Crystal record: HfTa3C4 (C2/m)

The starting structure is that of TaC (Fm-3m), with 1/4 of the Ta replaced by Hf in one ordered arrangement.

The geometry is from r2SCAN (VASP, 520 eV cutoff) under symmetry constraints. Values from PBEsol (VASP) and the machine-learned potential PET-OMat-S follow a separate relaxation.

Computing times, on virtual CPUs of a shared server
Method | k-points | One run
r2SCAN (VASP) | 13×13×7 | not given
r2SCAN (GPAW) | 13×13×7 | 14 min on 8 CPUs
PBEsol (VASP) | 13×13×7 | not given
MS2 (VASP) | 13×13×7 | not given
PET-OMat-S | n/a | under 1 s on 1 CPU
One run is the wall time to compute the 8-atom cell from scratch, at fixed geometry with those k-points, plus any analysis of its bands, orbitals and charges, which differs between methods.

The density of states is a broadened average over interpolated bands, and can be 20% or more from the value at the Fermi level itself. The formation energy's elemental references include diamond-cubic C.

Method | Formation energy (eV/atom) | Volume per atom (Å³) | Bulk modulus (GPa) | Density of states at E_F (states/eV per atom)
r2SCAN | −0.865 | 11.42 | n/a | 0.27
PBEsol | −0.788 | 11.23 | n/a | 0.28
PET-OMat-S | −0.760 | 11.50 | 291 | n/a

It has no band gap in r2SCAN, and the states at the Fermi level are mainly Ta d.

At 0 K, PET-OMat-S finds no imaginary vibration in a supercell of 64 atoms.

The crystal is monoclinic, C2/m (No. 12), with a = 10.567 Å, b = 3.184 Å, c = 5.513 Å, β = 100.0°. Its sites are C 4i (0.1277, 0, 0.871), 4i (0.3739, 0, 0.620); Hf 2b (0, 1/2, 0); Ta 4i (0.2489, 0, 0.251), 2c (0, 0, 1/2).